Cd4Sn3S2Te5 (Cm)

This crystal was modelled from Pb4Sn3S2Te5 (Cm; itself made from PbTe by substitution) by replacing Pb by Cd.

The geometry is from PBEsol (VASP, 500 eV cutoff) under symmetry constraints. Single-point runs followed with the hybrid HSE06 (VASP). Values from the machine-learned potential MACE-MPA-0 follow a separate relaxation.

Computing times, on virtual CPUs of a shared AMD EPYC server
Method | k-points | One run
PBEsol (VASP) | 6×6×3 | 78 s on 16 CPUs
TM (VASP) | 6×6×3 | 22 min on 8 CPUs
HSE06 (VASP) | 3×3×2 | 6.8 min on 16 CPUs
MACE-MPA-0 | n/a | under 1 s on 1 CPU
One run is the wall time to compute the 14-atom cell from scratch, at fixed geometry with those k-points, plus any analysis of its bands, orbitals and charges, which differs between methods.

An atom moved by 1.2 Å as the cell relaxed, so its bonds may not be those that it was built with. The cell's proportions changed by 25% as it relaxed. Spin-orbit coupling is left out of the properties listed below, though the crystal holds Te. The formation energy's elemental references include the S8 molecule.

data_Cd4Sn3S2Te5
_symmetry_space_group_name_H-M 'Cm'
_symmetry_Int_Tables_number 8
_cell_length_a 17.31
_cell_length_b 4.34
_cell_length_c 11.567
_cell_angle_alpha 90
_cell_angle_beta 105.48
_cell_angle_gamma 90
loop_
_atom_site_label
_atom_site_fract_x
_atom_site_fract_y
_atom_site_fract_z
S1 0.6952 0 0.1084
S2 0.2718 0 0.8841
Sn1 0.9997 0 0.4747
Sn2 0.8424 0 0.0885
Sn3 0.5606 0 0.1761
Te1 0.9907 0 0.9399
Te2 0.8499 0 0.6037
Te3 0.5832 0 0.6358
Te4 0.3962 0 0.2769
Te5 0.1289 0 0.349
Cd1 0.75 0 0.7615
Cd2 0.4751 0 0.7779
Cd3 0.2978 0 0.4404
Cd4 0.1586 0 0.9833

At 0 K, MACE-MPA-0 finds a vibration that is very soft or unstable.

Property | PBEsol | HSE06 | MACE-MPA-0
Band gap (eV) | 0.30 | 0.81 | n/a
Formation energy (eV/atom) | −0.314 | n/a | −0.371
Volume per atom (Å³) | 29.91 | n/a | 32.80

In PBEsol the gap is indirect; the valence edge is mainly Te p and Sn s.